Relaxed structures: Mo3S2SeTe3

In Mo3S2SeTe3 at 6 GPa, every Mo atom was replaced by Zr or Re. Each began in the structure of Mo3S2SeTe3, and the atoms and the lattice relaxed at 6 GPa within its symmetry.

Mo3S2SeTe3 (Cm), at 6 GPa, relaxed in vdW-DF2 (VASP):
{"group": "Cm", "cell": {"a": 13.15, "b": 3.457, "c": 10.774, "beta": 124.91}, "sites": [["Mo", "2a", 0.0005, 0, 0.001], ["Mo", "2a", 0.1568, 0.5, 0.3271], ["Mo", "2a", 0.3254, 0, 0.6729], ["S", "2a", 0.3379, 0, 0.9075], ["S", "2a", 0.4941, 0.5, 0.2227], ["Se", "2a", 0.3857, 0.5, 0.5485], ["Te", "2a", 0.083, 0.5, 0.8734], ["Te", "2a", 0.1263, 0.5, 0.5632], ["Te", "2a", 0.2543, 0, 0.2178]]}

Mo3S2SeTe3 (Cm), at 6 GPa, relaxed in HSE06+D3(BJ) (our DFT code):
{"group": "Cm", "cell": {"a": 12.418, "b": 3.254, "c": 9.937, "beta": 123.21}, "sites": [["Mo", "2a", 0.0018, 0, 0.9978], ["Mo", "2a", 0.1738, 0.5, 0.3275], ["Mo", "2a", 0.3413, 0, 0.6723], ["S", "2a", 0.0055, 0, 0.7649], ["S", "2a", 0.166, 0.5, 0.0854], ["Se", "2a", 0.1112, 0, 0.4602], ["Te", "2a", 0.2464, 0.5, 0.7953], ["Te", "2a", 0.3722, 0, 0.4287], ["Te", "2a", 0.4177, 0, 0.1339]]}

Mo3S2SeTe3 (Cm), at 6 GPa, relaxed in optB88-vdW (CP2K):
{"group": "Cm", "cell": {"a": 12.915, "b": 3.39, "c": 10.544, "beta": 124.88}, "sites": [["Mo", "2a", 0.0007, 0, 0.0008], ["Mo", "2a", 0.1565, 0.5, 0.3271], ["Mo", "2a", 0.3254, 0, 0.6728], ["S", "2a", 0.3369, 0, 0.9087], ["S", "2a", 0.4925, 0.5, 0.223], ["Se", "2a", 0.3866, 0.5, 0.5478], ["Te", "2a", 0.0843, 0.5, 0.8721], ["Te", "2a", 0.125, 0.5, 0.564], ["Te", "2a", 0.2561, 0, 0.2177]]}

Zr3S2SeTe3 (Cm), at 6 GPa, relaxed in r2SCAN+D3(BJ) (our DFT code):
{"group": "Cm", "cell": {"a": 12.572, "b": 3.663, "c": 10.789, "beta": 119.57}, "sites": [["S", "2a", 0.3338, 0, 0.9104], ["S", "2a", 0.497, 0.5, 0.2363], ["Se", "2a", 0.3893, 0.5, 0.5383], ["Te", "2a", 0.0848, 0.5, 0.8689], ["Te", "2a", 0.1283, 0.5, 0.5755], ["Te", "2a", 0.2536, 0, 0.2027], ["Zr", "2a", 0.1575, 0.5, 0.3297], ["Zr", "2a", 0.3279, 0, 0.6706], ["Zr", "2a", 0.4918, 0.5, 0.0016]]}

Zr3S2SeTe3 (Cm), at 6 GPa, relaxed in rVV10 (our DFT code):
{"group": "Cm", "cell": {"a": 12.707, "b": 3.66, "c": 10.959, "beta": 119.98}, "sites": [["S", "2a", 0.0041, 0, 0.7653], ["S", "2a", 0.1681, 0.5, 0.0908], ["Se", "2a", 0.1096, 0, 0.46], ["Te", "2a", 0.2438, 0.5, 0.7967], ["Te", "2a", 0.3753, 0, 0.4283], ["Te", "2a", 0.4134, 0, 0.1306], ["Zr", "2a", 0.0087, 0, 0.9973], ["Zr", "2a", 0.1714, 0.5, 0.3271], ["Zr", "2a", 0.3417, 0, 0.6698]]}

Zr3S2SeTe3 (Cm), at 6 GPa, relaxed in HSE06+D3(BJ) (our DFT code):
{"group": "Cm", "cell": {"a": 12.314, "b": 3.602, "c": 10.492, "beta": 118.64}, "sites": [["S", "2a", 0.3296, 0, 0.9112], ["S", "2a", 0.4955, 0.5, 0.2419], ["Se", "2a", 0.3931, 0.5, 0.5327], ["Te", "2a", 0.0856, 0.5, 0.8687], ["Te", "2a", 0.1304, 0.5, 0.5804], ["Te", "2a", 0.253, 0, 0.1972], ["Zr", "2a", 0.1585, 0.5, 0.3299], ["Zr", "2a", 0.3299, 0, 0.6696], ["Zr", "2a", 0.4884, 0.5, 0.0025]]}

Re3S2SeTe3 (Cm), at 6 GPa, relaxed in r2SCAN+D3(BJ) (our DFT code):
{"group": "Cm", "cell": {"a": 12.711, "b": 3.201, "c": 10.113, "beta": 120.73}, "sites": [["Re", "2a", 0.156, 0.5, 0.2938], ["Re", "2a", 0.3598, 0, 0.7032], ["Re", "2a", 0.4978, 0.5, 0.9872], ["S", "2a", 0.0082, 0, 0.7614], ["S", "2a", 0.155, 0.5, 0.0665], ["Se", "2a", 0.1379, 0, 0.4752], ["Te", "2a", 0.2499, 0.5, 0.8083], ["Te", "2a", 0.3543, 0, 0.4275], ["Te", "2a", 0.417, 0, 0.1429]]}

Re3S2SeTe3 (Cm), at 6 GPa, relaxed in rVV10 (our DFT code):
{"group": "Cm", "cell": {"a": 12.871, "b": 3.254, "c": 10.294, "beta": 120.95}, "sites": [["Re", "2a", 0.1563, 0.5, 0.2933], ["Re", "2a", 0.3602, 0, 0.7042], ["Re", "2a", 0.4979, 0.5, 0.9873], ["S", "2a", 0.0093, 0, 0.7626], ["S", "2a", 0.156, 0.5, 0.0674], ["Se", "2a", 0.1364, 0, 0.4739], ["Te", "2a", 0.2478, 0.5, 0.8062], ["Te", "2a", 0.3565, 0, 0.4285], ["Te", "2a", 0.4157, 0, 0.1425]]}

Re3S2SeTe3 (Cm), at 6 GPa, relaxed in vdW-DF2 (VASP):
{"group": "Cm", "cell": {"a": 13.084, "b": 3.367, "c": 10.562, "beta": 121.12}, "sites": [["Re", "2a", 0.0033, 0, 0.0114], ["Re", "2a", 0.1401, 0.5, 0.296], ["Re", "2a", 0.3417, 0, 0.7049], ["S", "2a", 0.3468, 0, 0.931], ["S", "2a", 0.4926, 0.5, 0.2339], ["Se", "2a", 0.3632, 0.5, 0.5284], ["Te", "2a", 0.0817, 0.5, 0.8602], ["Te", "2a", 0.143, 0.5, 0.5699], ["Te", "2a", 0.2517, 0, 0.1984]]}

Re3S2SeTe3 (Cm), at 6 GPa, relaxed in r2SCAN+D3(BJ)-ATM (our DFT code):
{"group": "Cm", "cell": {"a": 12.76, "b": 3.207, "c": 10.144, "beta": 120.85}, "sites": [["Re", "2a", 0.0025, 0, 0.0127], ["Re", "2a", 0.14, 0.5, 0.2967], ["Re", "2a", 0.3439, 0, 0.7062], ["S", "2a", 0.3456, 0, 0.9334], ["S", "2a", 0.4921, 0.5, 0.238], ["Se", "2a", 0.3616, 0.5, 0.5251], ["Te", "2a", 0.0824, 0.5, 0.8573], ["Te", "2a", 0.146, 0.5, 0.5725], ["Te", "2a", 0.2499, 0, 0.1922]]}

Re3S2SeTe3 (Cm), at 6 GPa, relaxed in HSE06+D3(BJ) (our DFT code):
{"group": "Cm", "cell": {"a": 12.388, "b": 3.141, "c": 9.889, "beta": 120.06}, "sites": [["Re", "2a", 0.1551, 0.5, 0.2932], ["Re", "2a", 0.3597, 0, 0.7031], ["Re", "2a", 0.4986, 0.5, 0.9865], ["S", "2a", 0.0108, 0, 0.7582], ["S", "2a", 0.1586, 0.5, 0.0652], ["Se", "2a", 0.1355, 0, 0.4776], ["Te", "2a", 0.2476, 0.5, 0.8115], ["Te", "2a", 0.356, 0, 0.4272], ["Te", "2a", 0.414, 0, 0.1434]]}

Re3S2SeTe3 (Cm), at 6 GPa, relaxed in optB88-vdW (CP2K):
{"group": "Cm", "cell": {"a": 12.861, "b": 3.274, "c": 10.324, "beta": 121.46}, "sites": [["Re", "2a", 0.0029, 0, 0.0118], ["Re", "2a", 0.1397, 0.5, 0.2953], ["Re", "2a", 0.3419, 0, 0.7059], ["S", "2a", 0.3457, 0, 0.9323], ["S", "2a", 0.4915, 0.5, 0.2342], ["Se", "2a", 0.3631, 0.5, 0.5286], ["Te", "2a", 0.0837, 0.5, 0.8582], ["Te", "2a", 0.1409, 0.5, 0.5692], ["Te", "2a", 0.2545, 0, 0.1984]]}
